Relaxed structures: Zn5SeTe4

Films of Zn5SeTe4 with (100) faces were cut to different thicknesses. Each has the bulk's composition, and bare surfaces. Indices refer to the conventional cell of the ordered crystal (I-4m2). On the cubic axes of the simpler crystal in which Se and Te aren't told apart, (100) is of the type {110}. The in-plane lattice was held at the bulk's, and all atoms relaxed.

The (100) surface of Zn5SeTe4 (I-4m2), 4.2 Å film, relaxed in HSE06:
20
Lattice="4.2907 0 0 0 30.1905 0 0 0 15.1172" pbc="T T F"
Te 0 16.799 6.156
Te 0 28.941 6.186
Te 0 4.714 6.252
Te 0 10.807 6.26
Se 0 22.882 6.56
Zn 2.145 17.891 7.146
Zn 2.145 5.853 7.175
Zn 2.145 30 7.214
Zn 2.145 11.877 7.27
Zn 2.145 23.83 7.32
Zn 0 8.735 7.797
Zn 0 26.972 7.847
Zn 0 14.905 7.903
Zn 0 20.948 7.942
Zn 0 2.796 7.971
Se 2.145 7.787 8.557
Te 2.145 13.846 8.931
Te 2.145 19.809 8.865
Te 2.145 25.902 8.857
Te 2.145 1.704 8.961

The (100) surface of Zn5SeTe4 (I-4m2), 4.2 Å film, relaxed in PBEsol:
20
Lattice="4.2377 0 0 0 29.7836 0 0 0 15.1172" pbc="T T F"
Te 0 16.567 6.153
Te 0 28.552 6.18
Te 0 4.653 6.26
Te 0 10.667 6.257
Se 0 22.58 6.541
Zn 2.119 5.776 7.197
Zn 2.119 17.641 7.157
Zn 2.119 29.59 7.224
Zn 2.119 11.72 7.279
Zn 2.119 23.51 7.329
Zn 0 8.618 7.788
Zn 0 26.612 7.838
Zn 0 14.698 7.893
Zn 0 20.668 7.921
Zn 0 2.749 7.961
Se 2.119 7.688 8.576
Te 2.119 13.661 8.937
Te 2.119 19.544 8.857
Te 2.119 25.559 8.861
Te 2.119 1.675 8.964

The (100) surface of Zn5SeTe4 (I-4m2), 4.2 Å film, relaxed in r2SCAN:
20
Lattice="4.2674 0 0 0 30.034 0 0 0 15.1172" pbc="T T F"
Te 0 16.711 6.159
Te 0 28.795 6.188
Te 0 4.693 6.263
Te 0 10.755 6.267
Se 0 22.767 6.56
Zn 2.133 5.822 7.189
Zn 2.133 17.792 7.153
Zn 2.133 29.841 7.221
Zn 2.133 11.815 7.278
Zn 2.133 23.705 7.325
Zn 0 8.688 7.792
Zn 0 26.832 7.839
Zn 0 14.824 7.896
Zn 0 20.839 7.928
Zn 0 2.775 7.964
Se 2.133 7.75 8.557
Te 2.133 13.778 8.929
Te 2.133 19.71 8.854
Te 2.133 25.772 8.85
Te 2.133 1.694 8.958

The (100) surface of Zn5SeTe4 (I-4m2), 6.4 Å film, relaxed in HSE06:
30
Lattice="4.2907 0 0 0 30.1905 0 0 0 17.2343" pbc="T T F"
Te 0 4.715 6.294
Te 0 10.42 6.272
Te 0 16.595 6.283
Te 0 28.698 6.285
Se 0 22.69 6.465
Zn 2.145 11.713 6.907
Zn 2.145 17.893 6.908
Zn 2.145 23.784 6.928
Zn 2.145 29.994 6.915
Zn 2.145 5.982 6.972
Te 2.145 1.786 8.617
Zn 0 3.4 8.617
Se 2.145 7.767 8.617
Zn 0 9.151 8.617
Te 2.145 13.688 8.617
Zn 0 15.303 8.617
Te 2.145 19.869 8.617
Zn 0 21.475 8.617
Te 2.145 25.79 8.617
Zn 0 27.399 8.617
Zn 2.145 5.982 10.262
Zn 2.145 11.713 10.328
Zn 2.145 17.893 10.326
Zn 2.145 23.784 10.307
Zn 2.145 29.994 10.319
Se 0 22.69 10.77
Te 0 4.715 10.941
Te 0 28.698 10.949
Te 0 10.42 10.962
Te 0 16.595 10.951

The (100) surface of Zn5SeTe4 (I-4m2), 6.4 Å film, relaxed in PBEsol:
30
Lattice="4.2377 0 0 0 29.7836 0 0 0 17.2343" pbc="T T F"
Te 0 4.645 6.306
Te 0 10.27 6.286
Te 0 16.364 6.297
Te 0 28.303 6.3
Se 0 22.371 6.47
Zn 2.119 5.891 7.02
Zn 2.119 11.543 6.959
Zn 2.119 17.64 6.961
Zn 2.119 23.451 6.978
Zn 2.119 29.578 6.968
Te 2.119 1.783 8.617
Zn 0 3.377 8.617
Se 2.119 7.684 8.617
Zn 0 9.049 8.617
Te 2.119 13.524 8.617
Zn 0 15.117 8.617
Te 2.119 19.621 8.617
Zn 0 21.206 8.617
Te 2.119 25.462 8.617
Zn 0 27.05 8.617
Zn 2.119 5.891 10.214
Zn 2.119 11.543 10.276
Zn 2.119 17.64 10.274
Zn 2.119 23.451 10.256
Zn 2.119 29.578 10.266
Se 0 22.371 10.764
Te 0 4.645 10.928
Te 0 10.27 10.949
Te 0 16.364 10.937
Te 0 28.303 10.934

The (100) surface of Zn5SeTe4 (I-4m2), 6.4 Å film, relaxed in r2SCAN:
30
Lattice="4.2674 0 0 0 30.034 0 0 0 17.2343" pbc="T T F"
Te 0 4.699 6.299
Te 0 10.361 6.278
Te 0 16.508 6.292
Te 0 28.555 6.294
Se 0 22.572 6.474
Zn 2.133 11.637 6.936
Zn 2.133 17.788 6.939
Zn 2.133 29.834 6.946
Zn 2.133 5.948 6.998
Zn 2.133 23.652 6.958
Te 2.133 1.789 8.617
Zn 0 3.398 8.617
Se 2.133 7.735 8.617
Zn 0 9.109 8.617
Te 2.133 13.618 8.617
Zn 0 15.226 8.617
Te 2.133 19.771 8.617
Zn 0 21.368 8.617
Te 2.133 25.665 8.617
Zn 0 27.267 8.617
Zn 2.133 5.948 10.237
Zn 2.133 11.637 10.299
Zn 2.133 17.788 10.295
Zn 2.133 23.652 10.277
Zn 2.133 29.834 10.288
Se 0 22.572 10.761
Te 0 4.699 10.935
Te 0 16.508 10.943
Te 0 28.555 10.941
Te 0 10.361 10.956

The (100) surface of Zn5SeTe4 (I-4m2), 8.5 Å film, relaxed in HSE06:
40
Lattice="4.2907 0 0 0 30.1905 0 0 0 19.3515" pbc="T T F"
Te 0 28.735 6.127
Te 0 16.562 6.208
Te 0 4.804 6.336
Se 0 22.65 6.313
Te 0 10.375 6.355
Zn 2.145 17.815 6.939
Zn 2.145 23.704 6.86
Zn 2.145 29.947 6.924
Zn 2.145 11.63 7.093
Zn 2.145 5.967 7.211
Zn 0 27.291 8.327
Zn 0 21.38 8.396
Zn 0 3.265 8.466
Zn 0 15.218 8.471
Te 2.145 25.722 8.508
Zn 0 9.067 8.639
Te 2.145 19.813 8.597
Te 2.145 1.688 8.661
Te 2.145 13.649 8.734
Se 2.145 7.718 8.872
Se 0 22.813 10.479
Te 0 28.744 10.618
Te 0 16.783 10.691
Zn 2.145 24.162 10.713
Te 0 4.718 10.754
Te 0 10.626 10.844
Zn 2.145 0.123 10.88
Zn 2.145 18.36 10.885
Zn 2.145 6.284 10.955
Zn 2.145 12.196 11.025
Zn 0 21.062 12.141
Zn 0 26.725 12.259
Zn 0 2.72 12.413
Zn 0 14.852 12.428
Zn 0 8.608 12.492
Se 2.145 7.555 13.039
Te 2.145 19.899 13.016
Te 2.145 25.47 12.997
Te 2.145 1.467 13.143
Te 2.145 13.64 13.224

The (100) surface of Zn5SeTe4 (I-4m2), 8.5 Å film, relaxed in PBEsol:
40
Lattice="4.2377 0 0 0 29.7836 0 0 0 19.3515" pbc="T T F"
Te 0 16.366 6.23
Te 0 28.308 6.186
Te 0 4.707 6.335
Te 0 10.239 6.332
Se 0 22.339 6.374
Zn 2.119 17.59 7.003
Zn 2.119 23.375 6.964
Zn 2.119 29.505 6.999
Zn 2.119 11.47 7.105
Zn 2.119 5.853 7.228
Zn 0 26.932 8.397
Zn 0 3.219 8.47
Zn 0 15.038 8.471
Zn 0 21.113 8.458
Zn 0 8.955 8.6
Te 2.119 19.565 8.646
Te 2.119 25.382 8.579
Te 2.119 1.664 8.68
Te 2.119 13.484 8.711
Se 2.119 7.624 8.834
Se 0 22.516 10.517
Te 0 28.376 10.641
Te 0 4.673 10.706
Te 0 16.556 10.672
Te 0 10.491 10.772
Zn 2.119 23.847 10.752
Zn 2.119 0.146 10.88
Zn 2.119 6.221 10.893
Zn 2.119 18.111 10.882
Zn 2.119 12.04 10.954
Zn 0 20.745 12.123
Zn 0 26.362 12.246
Zn 0 2.698 12.348
Zn 0 8.483 12.388
Zn 0 14.613 12.353
Se 2.119 7.447 12.977
Te 2.119 19.599 13.017
Te 2.119 25.131 13.019
Te 2.119 1.475 13.121
Te 2.119 13.416 13.165

The (100) surface of Zn5SeTe4 (I-4m2), 8.5 Å film, relaxed in r2SCAN:
40
Lattice="4.2674 0 0 0 30.034 0 0 0 19.3515" pbc="T T F"
Te 0 28.582 6.149
Te 0 16.477 6.223
Te 0 4.786 6.349
Se 0 22.531 6.33
Te 0 10.312 6.367
Zn 2.133 23.569 6.894
Zn 2.133 17.714 6.968
Zn 2.133 29.78 6.955
Zn 2.133 11.554 7.116
Zn 2.133 5.935 7.233
Zn 0 27.157 8.348
Zn 0 21.274 8.408
Zn 0 3.258 8.476
Zn 0 15.148 8.483
Te 2.133 25.592 8.513
Zn 0 9.024 8.649
Te 2.133 19.716 8.599
Te 2.133 1.685 8.661
Te 2.133 13.581 8.728
Se 2.133 7.683 8.877
Se 0 22.7 10.474
Te 0 28.598 10.624
Te 0 16.702 10.69
Zn 2.133 24.041 10.702
Te 0 4.699 10.752
Te 0 10.575 10.839
Zn 2.133 0.131 10.868
Zn 2.133 6.257 10.943
Zn 2.133 18.275 10.875
Zn 2.133 12.14 11.004
Zn 0 20.952 12.118
Zn 0 26.571 12.235
Zn 0 2.697 12.383
Zn 0 14.763 12.396
Zn 0 8.552 12.458
Se 2.133 7.513 13.022
Te 2.133 19.803 13.002
Te 2.133 25.329 12.985
Te 2.133 1.46 13.128
Te 2.133 13.565 13.203
